Relaxed structures: BaPdNiZn

Films of BaPdNiZn with (11-20) faces were cut to different thicknesses. Each has the bulk's composition, and bare surfaces. The in-plane lattice was held at the bulk's, and all atoms relaxed.

BaPdNiZn (R3m), relaxed in PBEsol:
{"group": "R3m", "cell": {"a": 4.318, "c": 16.048}, "sites": [["Ba", "3a", 0, 0, 0.9994], ["Ni", "3a", 0, 0, 0.8167], ["Pd", "3a", 0, 0, 0.1901], ["Zn", "3a", 0, 0, 0.4971]]}

BaPdNiZn (R3m), relaxed in r2SCAN+rVV10:
{"group": "R3m", "cell": {"a": 4.326, "c": 16.206}, "sites": [["Ba", "3a", 0, 0, 0.0003], ["Ni", "3a", 0, 0, 0.1835], ["Pd", "3a", 0, 0, 0.8098], ["Zn", "3a", 0, 0, 0.5032]]}

The (11-20) surface of BaPdNiZn (R3m), 6.5 Å film, relaxed in r2SCAN:
12
Lattice="7.4081 -0.0368 0 -2.2697 5.5496 0 0 0 17.3181" pbc="T T F"
Ba 2.517 2.794 6.126
Pd 4.691 0.772 6.52
Zn -1.147 2.831 6.559
Ni 0.455 4.702 6.623
Zn 3.69 0.011 8.659
Ni 5.209 2.029 8.659
Pd 0.17 3.279 8.659
Ba 5.142 5.466 8.659
Ni 0.455 4.702 10.695
Pd 4.691 0.772 10.798
Zn -1.147 2.831 10.759
Ba 2.517 2.794 11.192

The (11-20) surface of BaPdNiZn (R3m), 6.5 Å film, relaxed in PBEsol:
12
Lattice="7.3128 0 0 -2.2133 5.4711 0 0 0 17.3181" pbc="T T F"
Ba 2.503 2.767 6.202
Pd 4.654 0.771 6.527
Zn -1.119 2.791 6.559
Ni 0.462 4.659 6.629
Zn 3.635 0.038 8.659
Ni 5.136 2.045 8.659
Pd 0.19 3.234 8.659
Ba 5.096 5.424 8.659
Ni 0.462 4.659 10.689
Pd 4.654 0.771 10.791
Zn -1.119 2.791 10.759
Ba 2.503 2.767 11.116

The (11-20) surface of BaPdNiZn (R3m), 6.5 Å film, relaxed in r2SCAN+rVV10:
12
Lattice="7.3574 -0.0295 0 -2.2488 5.5102 0 0 0 17.3181" pbc="T T F"
Ba 2.504 2.767 6.146
Pd 4.683 0.755 6.528
Zn -1.137 2.817 6.561
Ni 0.444 4.685 6.631
Zn 3.652 0.031 8.659
Ni 5.165 2.036 8.659
Pd 0.183 3.25 8.659
Ba 5.103 5.427 8.659
Ni 0.444 4.685 10.687
Pd 4.683 0.755 10.791
Zn -1.137 2.817 10.757
Ba 2.504 2.767 11.172

The (11-20) surface of BaPdNiZn (R3m), 8.6 Å film, relaxed in r2SCAN:
16
Lattice="7.4081 -0.0368 0 -2.2697 5.5496 0 0 0 19.4772" pbc="T T F"
Ba 2.497 2.835 6.061
Pd 4.639 0.803 6.53
Zn -1.146 2.828 6.545
Ni 0.45 4.71 6.631
Ba 5.154 5.472 8.515
Zn 3.691 -0.003 8.69
Ni 5.248 1.985 8.657
Pd 0.1 3.348 8.687
Pd 4.939 0.555 10.791
Zn 6.26 2.753 10.787
Ni 0.409 4.779 10.82
Ba 2.585 2.716 10.962
Ni 5.289 1.916 12.846
Zn 3.693 0.035 12.932
Pd -0.199 3.596 12.947
Ba 7.336 0.042 13.416

The (11-20) surface of BaPdNiZn (R3m), 8.6 Å film, relaxed in PBEsol:
16
Lattice="7.3128 0 0 -2.2133 5.4711 0 0 0 19.4772" pbc="T T F"
Ba 2.484 2.803 6.155
Pd 4.608 0.797 6.542
Zn -1.119 2.788 6.553
Ni 0.451 4.673 6.643
Ba 5.109 5.431 8.534
Zn 3.638 0.023 8.696
Ni 5.177 1.999 8.663
Pd 0.127 3.299 8.688
Pd 4.89 0.563 10.789
Zn 6.188 2.759 10.782
Ni 0.414 4.735 10.814
Ba 2.559 2.695 10.943
Ni 5.214 1.937 12.834
Zn 3.644 0.053 12.924
Pd -0.155 3.532 12.936
Ba 7.247 0.067 13.322

The (11-20) surface of BaPdNiZn (R3m), 8.6 Å film, relaxed in r2SCAN+rVV10:
16
Lattice="7.3574 -0.0295 0 -2.2488 5.5102 0 0 0 19.4772" pbc="T T F"
Ba 2.487 2.805 6.091
Pd 4.633 0.783 6.541
Zn -1.135 2.811 6.551
Ni 0.44 4.692 6.642
Ba 5.118 5.435 8.526
Zn 3.655 0.014 8.694
Ni 5.201 1.993 8.661
Pd 0.114 3.317 8.69
Pd 4.917 0.547 10.787
Zn 6.209 2.755 10.783
Ni 0.398 4.763 10.817
Ba 2.563 2.695 10.951
Ni 5.243 1.922 12.835
Zn 3.668 0.041 12.926
Pd -0.17 3.553 12.937
Ba 7.29 0.035 13.387
